Relaxed structures: Mg2GeSiN4

Biaxial strain was applied to Mg2GeSiN4 in the (010) plane. Positive strain is tensile. Indices refer to the conventional cell of the ordered crystal (P21). The atoms and the rest of the lattice relaxed, so that the only stress is the imposed one.

Mg2GeSiN4 (P21), -1% biaxial strain in the (010) plane, relaxed in PBEsol (VASP):
{"group": "P2_1", "cell": {"a": 5.336, "b": 5.105, "c": 6.485, "beta": 90.14}, "sites": [["Ge", "2a", 0.4269, 0.502, 0.3711], ["Mg", "2a", 0.079, 0.9915, 0.3717], ["Mg", "2a", 0.4102, 0.4928, 0.8819], ["N", "2a", 0.0517, 0.3394, 0.9068], ["N", "2a", 0.0914, 0.4043, 0.3462], ["N", "2a", 0.386, 0.9006, 0.8568], ["N", "2a", 0.4433, 0.8642, 0.3899], ["Si", "2a", 0.0723, 0.9973, 0.8778]]}

Mg2GeSiN4 (P21), -0.5% biaxial strain in the (010) plane, relaxed in PBEsol (VASP):
{"group": "P2_1", "cell": {"a": 5.363, "b": 5.089, "c": 6.517, "beta": 90.14}, "sites": [["Ge", "2a", 0.4271, 0.5013, 0.3708], ["Mg", "2a", 0.0792, 0.9902, 0.372], ["Mg", "2a", 0.4102, 0.4915, 0.8819], ["N", "2a", 0.0515, 0.3404, 0.9069], ["N", "2a", 0.0919, 0.405, 0.3457], ["N", "2a", 0.3854, 0.9015, 0.8566], ["N", "2a", 0.4436, 0.8649, 0.3903], ["Si", "2a", 0.072, 0.9973, 0.8778]]}

Mg2GeSiN4 (P21), +0.5% biaxial strain in the (010) plane, relaxed in PBEsol (VASP):
{"group": "P2_1", "cell": {"a": 5.417, "b": 5.057, "c": 6.583, "beta": 90.14}, "sites": [["Ge", "2a", 0.4275, 0.5, 0.3704], ["Mg", "2a", 0.0797, 0.9875, 0.3724], ["Mg", "2a", 0.41, 0.4888, 0.8818], ["N", "2a", 0.0509, 0.3425, 0.9073], ["N", "2a", 0.0927, 0.4064, 0.3446], ["N", "2a", 0.3843, 0.9031, 0.8563], ["N", "2a", 0.4441, 0.8663, 0.3911], ["Si", "2a", 0.0715, 0.9973, 0.8777]]}

Mg2GeSiN4 (P21), +1% biaxial strain in the (010) plane, relaxed in PBEsol (VASP):
{"group": "P2_1", "cell": {"a": 5.444, "b": 5.04, "c": 6.616, "beta": 90.14}, "sites": [["Ge", "2a", 0.4277, 0.4994, 0.3701], ["Mg", "2a", 0.08, 0.9862, 0.3725], ["Mg", "2a", 0.4098, 0.4875, 0.8818], ["N", "2a", 0.0507, 0.3435, 0.9075], ["N", "2a", 0.0931, 0.4071, 0.3442], ["N", "2a", 0.3837, 0.904, 0.8561], ["N", "2a", 0.4444, 0.867, 0.3915], ["Si", "2a", 0.0713, 0.9972, 0.8777]]}

Mg2GeSiN4 (P21), +1% biaxial strain in the (010) plane, other dimensions held, relaxed in PBEsol (VASP):
{"group": "P2_1", "cell": {"a": 5.444, "b": 5.073, "c": 6.616, "beta": 90.14}, "sites": [["Ge", "2a", 0.4279, 0.5, 0.3703], ["Mg", "2a", 0.0803, 0.9873, 0.3724], ["Mg", "2a", 0.4097, 0.4886, 0.8817], ["N", "2a", 0.0506, 0.3423, 0.9077], ["N", "2a", 0.0933, 0.4069, 0.3441], ["N", "2a", 0.3836, 0.9037, 0.856], ["N", "2a", 0.4445, 0.866, 0.3915], ["Si", "2a", 0.0712, 0.9973, 0.8778]]}
